Relaxed structures: PtNi3Si4

The amount of Pd in PtNi3Si4 was varied, by putting it in place of one Ni atom (site 3 of 3) in cells of 32 and 16 atoms. In each cell the atoms and the lattice relaxed.

Pd substituting for Ni (site 3 of 3) in PtNi3Si4 (Pm), 8.33% Pd, relaxed in PBE:
32
Lattice="-5.2814 0 5.773 5.309 0 5.7985 -5.2952 6.9058 -0.0127" pbc="T T T"
Ni -2.675 1.736 1.8
Ni -2.662 5.148 1.815
Si 1.091 0 2.403
Si -4.293 3.467 2.497
Si -1.023 1.787 3.387
Si -6.318 5.119 3.375
Si -0.987 5.177 3.444
Ni -2.611 0 3.986
Ni 2.727 0 4.007
Ni -2.591 3.46 3.988
Pd 0.032 0 4.642
Ni -5.261 3.459 4.638
Ni 0.034 3.447 4.651
Si -3.556 1.732 5.209
Si 1.786 1.754 5.286
Si -3.509 5.152 5.273
Si 3.545 0 6.233
Si -1.749 3.445 6.202
Si -7.044 3.461 6.19
Si -1.809 0 6.269
Pt -5.296 1.73 6.849
Pt -0.005 1.75 6.908
Pt -5.3 5.155 6.896
Pt -0.001 5.176 6.861
Ni -2.648 1.758 7.601
Ni -2.661 5.17 7.585
Si 1.015 0 8.28
Si -4.28 3.439 8.282
Si -0.973 1.729 9.23
Ni -2.577 3.446 9.774
Ni 0.043 0 10.435
Si -3.542 5.174 10.995

Pd substituting for Ni (site 3 of 3) in PtNi3Si4 (Pm), 16.7% Pd, relaxed in PBE:
16
Lattice="-5.3438 3.4389 -0.0148 5.3438 3.4389 0.0148 -0.016 -3.4389 -5.8403" pbc="T T T"
Si -1.836 0 -5.358
Si 3.558 0 -5.42
Pt -0.03 -1.739 -4.717
Pt -0.03 1.739 -4.717
Ni 2.633 1.68 -4.01
Ni -2.71 1.758 -4.025
Si 1.082 3.439 -3.39
Si 0.993 0 -3.303
Si -1.052 1.662 -2.423
Si 4.292 1.777 -2.409
Ni -2.641 3.439 -1.818
Ni 2.71 3.439 -1.795
Ni 0.013 0 -1.15
Pd 0.015 3.439 -1.154
Si 1.781 1.688 -0.503
Si 1.781 5.19 -0.503
